Relaxed structures: YWN3

Films of YWN3 with (010) faces were cut to different thicknesses. Each has the bulk's composition, and bare surfaces. Indices refer to the conventional cell of the ordered crystal (Pmc21). The in-plane lattice was held at the bulk's, and all atoms relaxed.

YWN3 (Pmc21), relaxed in HSE06:
{"group": "Pmc2_1", "cell": {"a": 3.573, "b": 5.93, "c": 6.052}, "sites": [["N", "2a", 0, 0.2295, 0.3726], ["N", "2b", 0.5, 0.1035, 0.7005], ["N", "2b", 0.5, 0.4171, 0.095], ["W", "2b", 0.5, 0.3081, 0.47], ["Y", "2a", 0, 0.1537, 0.0001]]}

The (010) surface of YWN3 (Pmc21), 5.9 Å film, relaxed in HSE06:
10
Lattice="6.05 0 0 0 3.5719 0 0 0 17.728" pbc="T T F"
N 1.507 1.786 6.529
N 3.89 0 6.921
W 3.112 1.786 7.299
Y 0.147 0 7.381
N 5.634 1.786 8.679
N 2.609 1.786 9.049
Y 3.172 0 10.347
W 0.087 1.786 10.429
N 0.865 0 10.807
N 4.532 1.786 11.199

The (010) surface of YWN3 (Pmc21), 5.9 Å film, relaxed in PBEsol:
10
Lattice="5.9875 0 0 0 3.5811 0 0 0 17.728" pbc="T T F"
N 1.494 1.791 6.541
N 3.852 0 6.938
W 3.106 1.791 7.338
Y 0.159 0 7.371
N 5.531 1.791 8.641
N 2.537 1.791 9.087
Y 3.153 0 10.357
W 0.112 1.791 10.39
N 0.859 0 10.79
N 4.487 1.791 11.187

The (010) surface of YWN3 (Pmc21), 5.9 Å film, relaxed in r2SCAN:
10
Lattice="6.0731 0 0 0 3.575 0 0 0 17.728" pbc="T T F"
N 1.507 1.788 6.519
N 3.907 0 6.903
W 3.125 1.788 7.286
Y 0.146 0 7.368
N 5.66 1.788 8.684
N 2.624 1.788 9.044
Y 3.182 0 10.36
W 0.088 1.788 10.442
N 0.87 0 10.825
N 4.543 1.788 11.209

The (010) surface of YWN3 (Pmc21), 11.8 Å film, relaxed in HSE06:
20
Lattice="6.05 0 0 0 3.5719 0 0 0 23.6279" pbc="T T F"
N 1.503 1.786 6.631
N 3.825 0 7.011
Y 0.085 0 7.26
W 3.085 1.786 7.475
N 5.488 1.786 8.555
N 2.551 1.786 9.227
W 0.224 1.786 10.168
N 0.835 0 10.503
Y 3.117 0 10.731
N 4.842 1.786 11.32
N 1.817 1.786 12.308
Y 0.092 0 12.897
N 3.86 0 13.125
W 3.249 1.786 13.459
N 5.576 1.786 14.401
N 2.463 1.786 15.073
W 0.06 1.786 16.153
Y 3.11 0 16.368
N 0.8 0 16.617
N 4.528 1.786 16.997

The (010) surface of YWN3 (Pmc21), 11.8 Å film, relaxed in PBEsol:
20
Lattice="5.9875 0 0 0 3.5811 0 0 0 23.6279" pbc="T T F"
N 1.49 1.791 6.658
N 3.795 0 7.037
Y 0.106 0 7.295
W 3.084 1.791 7.518
N 5.393 1.791 8.564
N 2.495 1.791 9.269
W 0.234 1.791 10.179
N 0.824 0 10.509
Y 3.095 0 10.749
N 4.775 1.791 11.348
N 1.781 1.791 12.28
Y 0.101 0 12.879
N 3.818 0 13.119
W 3.227 1.791 13.449
N 5.489 1.791 14.358
N 2.399 1.791 15.064
W 0.09 1.791 16.11
Y 3.099 0 16.333
N 0.801 0 16.591
N 4.484 1.791 16.97

The (010) surface of YWN3 (Pmc21), 11.8 Å film, relaxed in r2SCAN:
20
Lattice="6.0731 0 0 0 3.575 0 0 0 23.6279" pbc="T T F"
N 1.509 1.788 6.608
N 3.842 0 6.978
Y 0.088 0 7.228
W 3.103 1.788 7.453
N 5.503 1.788 8.533
N 2.572 1.788 9.213
W 0.217 1.788 10.154
N 0.838 0 10.494
Y 3.129 0 10.725
N 4.851 1.788 11.307
N 1.815 1.788 12.321
Y 0.092 0 12.903
N 3.874 0 13.134
W 3.254 1.788 13.474
N 5.608 1.788 14.415
N 2.466 1.788 15.095
W 0.067 1.788 16.175
Y 3.124 0 16.4
N 0.806 0 16.65
N 4.545 1.788 17.02

The (010) surface of YWN3 (Pmc21), 17.7 Å film, relaxed in HSE06:
30
Lattice="6.05 0 0 0 3.5719 0 0 0 29.5278" pbc="T T F"
N 1.51 1.786 6.62
N 3.818 0 7.008
Y 0.081 0 7.206
W 3.084 1.786 7.485
N 5.48 1.786 8.504
N 2.537 1.786 9.235
W 0.228 1.786 10.107
N 0.829 0 10.478
Y 3.1 0 10.79
N 4.853 1.786 11.271
N 1.794 1.786 12.386
Y 0.028 0 12.796
N 3.806 0 13.131
W 3.207 1.786 13.571
N 5.489 1.786 14.319
N 2.464 1.786 15.208
W 0.182 1.786 15.957
N 0.781 0 16.397
Y 3.053 0 16.731
N 4.819 1.786 17.142
N 1.828 1.786 18.257
Y 0.075 0 18.738
N 3.854 0 19.05
W 3.253 1.786 19.421
N 5.562 1.786 20.293
N 2.455 1.786 21.024
W 0.059 1.786 22.043
Y 3.106 0 22.322
N 0.793 0 22.52
N 4.535 1.786 22.908

The (010) surface of YWN3 (Pmc21), 17.7 Å film, relaxed in PBEsol:
30
Lattice="5.9875 0 0 0 3.5811 0 0 0 29.5278" pbc="T T F"
N 1.497 1.791 6.666
N 3.79 0 7.049
Y 0.103 0 7.259
W 3.086 1.791 7.545
N 5.384 1.791 8.533
N 2.489 1.791 9.295
W 0.236 1.791 10.137
N 0.818 0 10.501
Y 3.078 0 10.822
N 4.786 1.791 11.319
N 1.764 1.791 12.374
Y 0.04 0 12.807
N 3.766 0 13.142
W 3.189 1.791 13.577
N 5.407 1.791 14.31
N 2.413 1.791 15.218
W 0.195 1.791 15.951
N 0.772 0 16.386
Y 3.033 0 16.721
N 4.758 1.791 17.154
N 1.792 1.791 18.209
Y 0.084 0 18.705
N 3.812 0 19.026
W 3.229 1.791 19.391
N 5.483 1.791 20.232
N 2.391 1.791 20.994
W 0.092 1.791 21.983
Y 3.097 0 22.269
N 0.796 0 22.479
N 4.491 1.791 22.862

The (010) surface of YWN3 (Pmc21), 17.7 Å film, relaxed in r2SCAN:
30
Lattice="6.0731 0 0 0 3.575 0 0 0 29.5278" pbc="T T F"
N 1.516 1.788 6.583
N 3.835 0 6.961
Y 0.084 0 7.16
W 3.103 1.788 7.448
N 5.495 1.788 8.468
N 2.559 1.788 9.207
W 0.223 1.788 10.078
N 0.833 0 10.453
Y 3.113 0 10.768
N 4.865 1.788 11.246
N 1.794 1.788 12.382
Y 0.029 0 12.785
N 3.819 0 13.121
W 3.216 1.788 13.57
N 5.512 1.788 14.311
N 2.476 1.788 15.217
W 0.18 1.788 15.958
N 0.783 0 16.406
Y 3.066 0 16.743
N 4.831 1.788 17.146
N 1.828 1.788 18.282
Y 0.076 0 18.76
N 3.869 0 19.075
W 3.259 1.788 19.45
N 5.595 1.788 20.321
N 2.458 1.788 21.06
W 0.066 1.788 22.08
Y 3.121 0 22.368
N 0.799 0 22.567
N 4.552 1.788 22.944
